Relaxed structures: BaMgAu2Zn2

Films of BaMgAu2Zn2 with (10-10) faces were cut to different thicknesses. Each has the bulk's composition, and bare surfaces. The in-plane lattice was held at the bulk's, and all atoms relaxed.

BaMgAu2Zn2 (P-3m1), relaxed in PBEsol:
{"group": "P-3m1", "cell": {"a": 4.505, "c": 7.465}, "sites": [["Au", "2d", "1/3", "2/3", 0.685], ["Ba", "1a", 0, 0, 0], ["Mg", "1b", 0, 0, 0.5], ["Zn", "2d", "1/3", "2/3", 0.3195]]}

The (10-10) surface of BaMgAu2Zn2 (P-3m1), 3.9 Å film, relaxed in r2SCAN:
6
Lattice="4.5255 0 0 0 7.6111 0 0 0 15.6021" pbc="T T F"
Zn 0 2.372 6.136
Au 0 5.114 6.869
Ba 2.263 0 7.801
Mg 2.263 3.806 7.801
Au 0 2.497 8.733
Zn 0 5.239 9.466

The (10-10) surface of BaMgAu2Zn2 (P-3m1), 3.9 Å film, relaxed in PBEsol:
6
Lattice="4.5053 0 0 -0.0001 7.4643 0 0 0 15.6021" pbc="T T F"
Zn 0 2.317 6.156
Au 0 5.036 6.851
Ba 2.253 0 7.801
Mg 2.253 3.732 7.801
Au 0 2.428 8.752
Zn 0 5.147 9.446

The (10-10) surface of BaMgAu2Zn2 (P-3m1), 7.8 Å film, relaxed in r2SCAN:
12
Lattice="4.5255 0 0 0 7.6111 0 0 0 19.5037" pbc="T T F"
Zn 0 2.527 6.604
Ba 2.263 7.171 6.951
Au 0 4.763 7.883
Mg 2.263 3.433 8.733
Au 0 1.714 9.008
Zn 0 6.779 9.469
Zn 2.263 0.832 10.035
Au 2.263 5.897 10.496
Mg 0 4.178 10.771
Au 2.263 2.848 11.621
Ba 0 0.441 12.553
Zn 2.262 5.084 12.9

The (10-10) surface of BaMgAu2Zn2 (P-3m1), 7.8 Å film, relaxed in PBEsol:
12
Lattice="4.5053 0 0 -0.0001 7.4643 0 0 0 19.5037" pbc="T T F"
Zn 0 2.464 6.57
Ba 2.253 7.049 6.991
Au 0 4.684 7.82
Mg 2.253 3.4 8.697
Au 0 1.679 8.99
Zn 0 6.616 9.472
Zn 2.252 0.848 10.031
Au 2.253 5.785 10.514
Mg 0 4.064 10.807
Au 2.252 2.78 11.683
Ba 0 0.415 12.513
Zn 2.252 5.001 12.934

The (10-10) surface of BaMgAu2Zn2 (P-3m1), 11.7 Å film, relaxed in r2SCAN:
18
Lattice="4.5255 0 0 0 7.6111 0 0 0 23.4052" pbc="T T F"
Zn 0 2.585 6.512
Au 0 5.145 6.705
Ba 2.263 0.005 7.58
Mg 2.263 3.894 7.866
Au 0 2.315 9.114
Zn 0 5.249 9.236
Zn 2.263 2.39 10.359
Au 2.263 5.208 10.448
Ba 0 0 11.703
Mg 0 3.806 11.703
Au 2.263 2.403 12.957
Zn 2.263 5.221 13.046
Zn 0 2.362 14.169
Au 0 5.296 14.291
Mg 2.263 3.717 15.539
Ba 2.263 7.606 15.825
Au 0 2.467 16.7
Zn 0 5.026 16.893

The (10-10) surface of BaMgAu2Zn2 (P-3m1), 11.7 Å film, relaxed in PBEsol:
18
Lattice="4.5053 0 0 -0.0001 7.4643 0 0 0 23.4052" pbc="T T F"
Zn 0 2.509 6.514
Au 0 5.066 6.708
Ba 2.253 7.456 7.631
Mg 2.253 3.806 7.861
Au 0 2.259 9.117
Zn 0 5.148 9.233
Zn 2.253 2.322 10.367
Au 2.253 5.121 10.452
Ba 0 0 11.703
Mg 0 3.732 11.703
Au 2.253 2.344 12.953
Zn 2.253 5.142 13.038
Zn 0 2.316 14.172
Au 0 5.205 14.289
Mg 2.253 3.658 15.544
Ba 2.253 0.008 15.774
Au 0 2.398 16.697
Zn 0 4.956 16.891

The (10-10) surface of BaMgAu2Zn2 (P-3m1), 15.6 Å film, relaxed in r2SCAN:
24
Lattice="4.5255 0 0 0 7.6111 0 0 0 27.3067" pbc="T T F"
Zn 0 2.532 6.552
Au 0 5.083 6.718
Ba 2.263 7.561 7.585
Mg 2.263 3.826 7.855
Au 0 2.215 9.146
Zn 0 5.174 9.242
Zn 2.263 2.371 10.336
Au 2.263 5.16 10.408
Mg 0 3.757 11.704
Ba 0 7.559 11.727
Au 2.263 2.419 12.947
Zn 2.263 5.14 13.02
Zn 0 2.471 14.287
Au 0 5.192 14.36
Ba 2.263 0.052 15.58
Mg 2.263 3.854 15.603
Au 0 2.451 16.898
Zn 0 5.241 16.97
Zn 2.263 2.437 18.065
Au 2.263 5.396 18.161
Mg 0 3.785 19.451
Ba 0 0.05 19.722
Au 2.262 2.528 20.589
Zn 2.262 5.079 20.755

The (10-10) surface of BaMgAu2Zn2 (P-3m1), 15.6 Å film, relaxed in PBEsol:
24
Lattice="4.5053 0 0 -0.0001 7.4643 0 0 0 27.3067" pbc="T T F"
Zn 0.001 2.462 6.564
Au 0.001 5.012 6.735
Ba 2.253 7.414 7.639
Mg 2.253 3.754 7.868
Au 0 2.173 9.156
Zn 0 5.097 9.252
Zn 2.253 2.311 10.354
Au 2.253 5.083 10.425
Mg 0 3.689 11.71
Ba 0 7.419 11.74
Au 2.253 2.357 12.954
Zn 2.253 5.068 13.023
Zn 0 2.397 14.284
Au 0 5.107 14.353
Ba 2.252 0.045 15.567
Mg 2.252 3.775 15.597
Au 0 2.382 16.882
Zn 0 5.153 16.952
Zn 2.252 2.367 18.055
Au 2.252 5.291 18.15
Mg 4.505 3.71 19.438
Ba 4.505 0.05 19.668
Au 2.252 2.452 20.572
Zn 2.252 5.002 20.743
